Computed properties of Pt3B (Pnma)

Pt3B was derived from Ni3B (Pnma) by replacing Ni by Pt.

Method
VASP relaxed the cell in r2SCAN, with PBE PAW potentials (B, Pt), a 520 eV cutoff, Gaussian smearing of 0.1 eV. That geometry also served for all-electron WC (FLEUR). A copy was also relaxed with PBEsol (VASP) and the machine-learned potential SevenNet-0.

Computing times, on virtual CPUs of a shared AMD EPYC server
Method | k-points | One run
r2SCAN (VASP) | 7×5×8 | not given
r2SCAN (GPAW) | 7×5×8 | 10 min on 8 CPUs
PBEsol (VASP) | 7×5×8 | not given
WC (FLEUR) | 7×5×8 | not given
SCAN (VASP) | 7×5×8 | not given
SevenNet-0 | n/a | under 1 s on 1 CPU
One run is the wall time to compute the 16-atom cell from scratch, at fixed geometry with those k-points, plus any analysis of its bands, orbitals and charges, which differs between methods.

The density of states is a broadened average over interpolated bands, and can be 20% or more from the value at the Fermi level itself.

Structure
The crystal is orthorhombic (Pnma). Its primitive cell in extended XYZ format, in Å:
16
Lattice="5.5114 0 0 0 7.7972 0 0 0 4.9448" pbc="T T T"
B 0.582 5.848 2.807
B 2.174 1.949 0.335
B 3.337 5.848 4.61
B 4.93 1.949 2.138
Pt 4.49 7.235 3.412
Pt 3.778 0.563 0.939
Pt 1.734 4.461 4.006
Pt 1.022 3.336 1.533
Pt 0.217 1.949 4.111
Pt 2.539 5.848 1.638
Pt 2.973 1.949 3.307
Pt 5.294 5.848 0.834
Pt 4.49 4.461 3.412
Pt 3.778 3.336 0.939
Pt 1.734 7.235 4.006
Pt 1.022 0.563 1.533

Properties
Method | Formation energy (eV/atom) | Volume per atom (Å³) | Density of states within 0.4 eV of E_F (states/eV per atom)
r2SCAN | −0.176 | 13.28 | 0.46
PBEsol | −0.183 | 12.98 | 0.51
SevenNet-0 | −0.150 | 13.73 | n/a
WC | n/a | n/a | 0.51

It has no band gap in r2SCAN, and the states at the Fermi level are mainly Pt d.

Stability
At 0 K, SevenNet-0 finds a vibration that is very soft or unstable.